Relaxed structures: Hf5S4Se6

In Hf5S4Se6, every Hf atom was replaced by Ti, Ge, Zr or Sn. Each began in the structure of Hf5S4Se6, and the atoms and the lattice relaxed within its symmetry.

Hf5S4Se6 (C2/m), relaxed in r2SCAN+D3(BJ) (VASP):
{"group": "C2/m", "cell": {"a": 13.804, "b": 3.695, "c": 14.128, "beta": 92.41}, "sites": [["Hf", "2a", 0, 0, 0], ["Hf", "4i", 0.0979, 0.5, 0.8001], ["Hf", "4i", 0.2011, 0, 0.5974], ["S", "4i", 0.0582, 0.5, 0.1129], ["S", "4i", 0.141, 0.5, 0.4872], ["Se", "4i", 0.0303, 0, 0.6796], ["Se", "4i", 0.1696, 0, 0.9186], ["Se", "4i", 0.2307, 0, 0.2814]]}

Hf5S4Se6 (C2/m), relaxed in rev-vdW-DF2 (VASP):
{"group": "C2/m", "cell": {"a": 13.737, "b": 3.687, "c": 14.083, "beta": 92.56}, "sites": [["Hf", "2a", 0, 0, 0], ["Hf", "4i", 0.0975, 0.5, 0.7999], ["Hf", "4i", 0.2008, 0, 0.5973], ["S", "4i", 0.0604, 0.5, 0.1138], ["S", "4i", 0.1391, 0.5, 0.4861], ["Se", "4i", 0.0276, 0, 0.6781], ["Se", "4i", 0.1718, 0, 0.9195], ["Se", "4i", 0.2287, 0, 0.2801]]}

Ti5S4Se6 (C2/m), relaxed in rev-vdW-DF2 (VASP):
{"group": "C2/m", "cell": {"a": 13.272, "b": 3.456, "c": 13.362, "beta": 90.74}, "sites": [["S", "4i", 0.0618, 0.5, 0.1134], ["S", "4i", 0.1379, 0.5, 0.4855], ["Se", "4i", 0.0266, 0, 0.6775], ["Se", "4i", 0.1727, 0, 0.919], ["Se", "4i", 0.2287, 0, 0.2801], ["Ti", "2a", 0, 0, 0], ["Ti", "4i", 0.0956, 0.5, 0.8004], ["Ti", "4i", 0.2007, 0, 0.5957]]}

Ge5S4Se6 (C2/m), relaxed in rev-vdW-DF2 (VASP):
{"group": "C2/m", "cell": {"a": 13.438, "b": 3.548, "c": 13.681, "beta": 91.03}, "sites": [["Ge", "2a", 0, 0, 0], ["Ge", "4i", 0.097, 0.5, 0.7996], ["Ge", "4i", 0.2024, 0, 0.5975], ["S", "4i", 0.0585, 0.5, 0.1135], ["S", "4i", 0.141, 0.5, 0.4875], ["Se", "4i", 0.0303, 0, 0.6806], ["Se", "4i", 0.1686, 0, 0.9184], ["Se", "4i", 0.2301, 0, 0.2831]]}

Zr5S4Se6 (C2/m), relaxed in rev-vdW-DF2 (VASP):
{"group": "C2/m", "cell": {"a": 13.716, "b": 3.721, "c": 14.187, "beta": 93.17}, "sites": [["S", "4i", 0.0618, 0.5, 0.1141], ["S", "4i", 0.1379, 0.5, 0.4852], ["Se", "4i", 0.0261, 0, 0.6774], ["Se", "4i", 0.173, 0, 0.9197], ["Se", "4i", 0.228, 0, 0.2796], ["Zr", "2a", 0, 0, 0], ["Zr", "4i", 0.0969, 0.5, 0.7997], ["Zr", "4i", 0.2001, 0, 0.597]]}

Sn5S4Se6 (C2/m), relaxed in rev-vdW-DF2 (VASP):
{"group": "C2/m", "cell": {"a": 13.709, "b": 3.797, "c": 14.432, "beta": 93.99}, "sites": [["S", "4i", 0.0635, 0.5, 0.1154], ["S", "4i", 0.1363, 0.5, 0.4857], ["Se", "4i", 0.0257, 0, 0.6775], ["Se", "4i", 0.1732, 0, 0.9204], ["Se", "4i", 0.2252, 0, 0.2799], ["Sn", "2a", 0, 0, 0], ["Sn", "4i", 0.0979, 0.5, 0.7994], ["Sn", "4i", 0.2022, 0, 0.5986]]}

Ti5S4Se6 (C2/m), held on the lattice of Hf5S4Se6, relaxed in r2SCAN+D3(BJ) (VASP):
{"group": "C2/m", "cell": {"a": 13.804, "b": 3.696, "c": 14.123, "beta": 92.43}, "sites": [["S", "4i", 0.0526, 0.5, 0.1087], ["S", "4i", 0.1475, 0.5, 0.4915], ["Se", "4i", 0.0389, 0, 0.6836], ["Se", "4i", 0.1619, 0, 0.9154], ["Se", "4i", 0.238, 0, 0.2845], ["Ti", "2a", 0, 0, 0], ["Ti", "4i", 0.0929, 0.5, 0.8012], ["Ti", "4i", 0.2069, 0, 0.5965]]}

Ti5S4Se6 (C2/m), held on the lattice of Hf5S4Se6, relaxed in rev-vdW-DF2 (VASP):
{"group": "C2/m", "cell": {"a": 13.736, "b": 3.689, "c": 14.079, "beta": 92.57}, "sites": [["S", "4i", 0.055, 0.5, 0.1091], ["S", "4i", 0.1458, 0.5, 0.491], ["Se", "4i", 0.037, 0, 0.6826], ["Se", "4i", 0.1637, 0, 0.9162], ["Se", "4i", 0.2367, 0, 0.2833], ["Ti", "2a", 0, 0, 0], ["Ti", "4i", 0.0907, 0.5, 0.8016], ["Ti", "4i", 0.2083, 0, 0.5962]]}
